K4BiNbCl12 (R-3m)

This crystal was modelled from K4BiVCl12 (R-3m; itself made from Cs2TiCl6 by substitution) by replacing V by Nb.

How was it computed?
PBEsol: plane-wave DFT (VASP), gave the structure
MACE-MPA-0: machine-learned potential, relaxed for itself
r2SCAN: meta-GGA DFT (VASP), at the PBEsol geometry

Computing times, on virtual CPUs of a shared server
Method | k-points | One run
PBEsol (VASP) | 4×4×4 | 3.3 min on 6 CPUs
r2SCAN (VASP) | 4×4×4 | 3.4 min on 12 CPUs
MACE-MPA-0 | n/a | under 1 s on 1 CPU
One run is the wall time to compute the 18-atom cell from scratch, at fixed geometry with those k-points, plus any analysis of its bands, orbitals and charges, which differs between methods.

A machine-learned potential finds that this structure, once disturbed, distorts and gains at least 29 meV per atom. Spin-orbit coupling is left out of the properties listed below, though the crystal holds Bi. In PBEsol, the valence edge lies off the points of symmetry and was only roughly located, which at times puts the hole mass 10% or more off.

Where are the atoms?
data_K4BiNbCl12
_symmetry_space_group_name_H-M 'R-3m'
_symmetry_Int_Tables_number 166
_cell_length_a 7.214
_cell_length_b 7.214
_cell_length_c 35.574
_cell_angle_alpha 90
_cell_angle_beta 90
_cell_angle_gamma 120
loop_
_atom_site_label
_atom_site_fract_x
_atom_site_fract_y
_atom_site_fract_z
Cl1 0.505 0.0099 0.1214
Cl2 0.309 0.1545 0.038
K1 0 0 0.1411
K2 0 0 0.3899
Nb1 0 0 0
Bi1 0 0 0.5

K has 3 Cl at 3.15 to 3.23 Å; Nb has 6 Cl at 2.36 Å; Bi has 6 Cl at 2.68 Å.

What does the calculation predict?
Method | Band gap (eV) | Formation energy (eV/atom) | Volume per atom (Å³) | Harmonic-mean hole mass (m_e)
PBEsol | 0.70 | −1.557 | 29.69 | 2.51
MACE-MPA-0 | n/a | −1.641 | 33.68 | n/a
r2SCAN | 0.80 | n/a | n/a | n/a

In PBEsol the gap is indirect; the valence edge is mainly Cl p; the conduction edge is mainly Nb d. In GPAW, PBEsol gives a harmonic-mean hole mass of 2.22 m_e.

What is known of its stability?
At 0 K, MACE-MPA-0 finds it unstable, with imaginary vibration at the zone centre (down to 60i cm⁻¹).